Relaxed structures: Sn2O3

Sheets with different numbers of (0001) layers were taken from layered Sn2O3, stacked as in the bulk. Each sheet stands free in vacuum, and its atoms and in-plane lattice relaxed.

Sn2O3 (R-3), relaxed in rVV10:
{"group": "R-3", "cell": {"a": 5.45, "c": 20.165}, "sites": [["O", "18f", 0.0002, 0.6494, 0.0565], ["Sn", "6c", 0, 0, 0.1101], ["Sn", "6c", 0, 0, 0.3334]]}

A sheet of Sn2O3 (R-3), 1 layer, relaxed in r2SCAN+rVV10:
10
Lattice="5.3092 0 0 -2.6546 4.5979 0 0 0 17.4416" pbc="T T F"
Sn 0 0 6.508
O 1.841 0 7.604
O -0.92 1.594 7.604
O 1.734 3.004 7.604
Sn 2.655 1.533 8.721
Sn 0 3.065 8.721
O 3.468 0 9.837
O 0.92 1.594 9.837
O -1.734 3.004 9.837
Sn 0 0 10.934

A sheet of Sn2O3 (R-3), 1 layer, relaxed in rVV10:
10
Lattice="5.4376 0 0 -2.7188 4.7091 0 0 0 17.4416" pbc="T T F"
Sn 0 0 6.497
O 1.904 0 7.578
O -0.952 1.649 7.578
O 1.767 3.06 7.578
Sn 2.719 1.57 8.721
Sn 0 3.139 8.721
O 3.534 0 9.863
O 0.952 1.649 9.863
O -1.767 3.06 9.863
Sn 0 0 10.944

A sheet of Sn2O3 (R-3), 2 layers, relaxed in r2SCAN+rVV10:
20
Lattice="5.3113 0 0 -2.6557 4.5997 0 0 0 24.1647" pbc="T T F"
Sn 0 0 6.43
O -0.92 1.596 7.525
O 1.733 3.005 7.525
O -0.814 4.598 7.525
Sn 2.656 1.533 8.639
Sn 0 3.066 8.644
O 3.47 0.003 9.756
O 0.923 1.593 9.756
O 3.574 3.004 9.756
Sn 0 0 10.852
Sn 0 3.066 13.313
O 1.737 0.063 14.409
O 4.388 1.473 14.409
O 1.841 3.064 14.409
Sn 0 0 15.52
Sn 2.656 1.533 15.526
O 3.578 0.061 16.639
O 0.92 1.471 16.639
O 3.469 3.068 16.639
Sn 0 3.066 17.735

A sheet of Sn2O3 (R-3), 2 layers, relaxed in rVV10:
20
Lattice="5.4432 0 0 -2.7216 4.714 0 0 0 24.1647" pbc="T T F"
Sn 0 0 6.489
O 1.905 0 7.568
O -0.953 1.65 7.568
O 1.769 3.064 7.568
Sn 2.722 1.571 8.71
Sn 0 3.143 8.708
O 3.534 0.001 9.851
O 0.956 1.653 9.851
O 3.675 3.06 9.851
Sn 0 0 10.934
Sn 0 3.143 13.231
O 1.768 0.083 14.314
O 4.488 1.49 14.314
O 1.909 3.142 14.314
Sn 0 0 15.457
Sn 2.722 1.571 15.455
O 3.674 0.079 16.597
O 0.953 1.493 16.597
O 3.538 3.143 16.597
Sn 0 3.143 17.676
